Relaxed structures: YWO4

Biaxial strain was applied to YWO4 in the (010) plane. Positive strain is tensile. Indices refer to the conventional cell of the ordered crystal (Cmmm). On the tetragonal axes of the simpler crystal in which Y and W aren't told apart, (010) is of the type {110}. The atoms and the rest of the lattice relaxed, so that the only stress is the imposed one.

YWO4 (Cmmm), -1.5% biaxial strain in the (010) plane, relaxed in r2SCAN (VASP):
{"group": "Cmmm", "cell": {"a": 6.705, "b": 7.009, "c": 3.255}, "sites": [["O", "4h", 0.2197, 0, 0.5], ["O", "4i", 0, 0.3238, 0], ["W", "2c", 0, 0.5, 0.5], ["Y", "2a", 0, 0, 0]]}

YWO4 (Cmmm), -1.5% biaxial strain in the (010) plane, relaxed in PBEsol (Quantum ESPRESSO):
{"group": "Cmmm", "cell": {"a": 6.691, "b": 6.979, "c": 3.239}, "sites": [["O", "4h", 0.2186, 0, 0.5], ["O", "4i", 0, 0.324, 0], ["W", "2c", 0, 0.5, 0.5], ["Y", "2a", 0, 0, 0]]}

YWO4 (Cmmm), -1.5% biaxial strain in the (010) plane, relaxed in LDA (SIESTA):
{"group": "Cmmm", "cell": {"a": 6.637, "b": 6.895, "c": 3.231}, "sites": [["O", "4h", 0.2178, 0, 0.5], ["O", "4i", 0, 0.325, 0], ["W", "2c", 0, 0.5, 0.5], ["Y", "2a", 0, 0, 0]]}

YWO4 (Cmmm), +1.5% biaxial strain in the (010) plane, relaxed in r2SCAN (VASP):
{"group": "Cmmm", "cell": {"a": 6.899, "b": 6.909, "c": 3.354}, "sites": [["O", "4g", 0.1733, 0.5, 0], ["O", "4j", 0, 0.2239, 0.5], ["W", "2c", 0, 0.5, 0.5], ["Y", "2a", 0, 0, 0]]}

YWO4 (Cmmm), +1.5% biaxial strain in the (010) plane, relaxed in PBEsol (Quantum ESPRESSO):
{"group": "Cmmm", "cell": {"a": 6.858, "b": 6.895, "c": 3.337}, "sites": [["O", "4g", 0.1731, 0.5, 0], ["O", "4j", 0, 0.2231, 0.5], ["W", "2c", 0, 0.5, 0.5], ["Y", "2a", 0, 0, 0]]}

YWO4 (Cmmm), +1.5% biaxial strain in the (010) plane, relaxed in LDA (SIESTA):
{"group": "Cmmm", "cell": {"a": 6.786, "b": 6.839, "c": 3.33}, "sites": [["O", "4g", 0.1722, 0.5, 0], ["O", "4j", 0, 0.2221, 0.5], ["W", "2c", 0, 0.5, 0.5], ["Y", "2a", 0, 0, 0]]}

YWO4 (Cmmm), +3% biaxial strain in the (010) plane, relaxed in r2SCAN (VASP):
{"group": "Cmmm", "cell": {"a": 6.852, "b": 7.011, "c": 3.404}, "sites": [["O", "4g", 0.1725, 0.5, 0], ["O", "4j", 0, 0.2265, 0.5], ["W", "2c", 0, 0.5, 0.5], ["Y", "2a", 0, 0, 0]]}

YWO4 (Cmmm), +3% biaxial strain in the (010) plane, relaxed in PBEsol (Quantum ESPRESSO):
{"group": "Cmmm", "cell": {"a": 6.811, "b": 6.997, "c": 3.386}, "sites": [["O", "4g", 0.1723, 0.5, 0], ["O", "4j", 0, 0.2257, 0.5], ["W", "2c", 0, 0.5, 0.5], ["Y", "2a", 0, 0, 0]]}

YWO4 (Cmmm), +3% biaxial strain in the (010) plane, relaxed in LDA (SIESTA):
{"group": "Cmmm", "cell": {"a": 6.744, "b": 6.94, "c": 3.379}, "sites": [["O", "4g", 0.1715, 0.5, 0], ["O", "4j", 0, 0.2247, 0.5], ["W", "2c", 0, 0.5, 0.5], ["Y", "2a", 0, 0, 0]]}

YWO4 (Cmmm), +3% biaxial strain in the (010) plane, other dimensions held, relaxed in r2SCAN (VASP):
{"group": "Cmmm", "cell": {"a": 6.952, "b": 7.011, "c": 3.404}, "sites": [["O", "4g", 0.1721, 0.5, 0], ["O", "4j", 0, 0.2261, 0.5], ["W", "2c", 0, 0.5, 0.5], ["Y", "2a", 0, 0, 0]]}

YWO4 (Cmmm), +3% biaxial strain in the (010) plane, other dimensions held, relaxed in PBEsol (Quantum ESPRESSO):
{"group": "Cmmm", "cell": {"a": 6.914, "b": 6.997, "c": 3.386}, "sites": [["O", "4g", 0.1718, 0.5, 0], ["O", "4j", 0, 0.2253, 0.5], ["W", "2c", 0, 0.5, 0.5], ["Y", "2a", 0, 0, 0]]}

YWO4 (Cmmm), +3% biaxial strain in the (010) plane, other dimensions held, relaxed in LDA (SIESTA):
{"group": "Cmmm", "cell": {"a": 6.835, "b": 6.94, "c": 3.379}, "sites": [["O", "4g", 0.1711, 0.5, 0], ["O", "4j", 0, 0.2243, 0.5], ["W", "2c", 0, 0.5, 0.5], ["Y", "2a", 0, 0, 0]]}
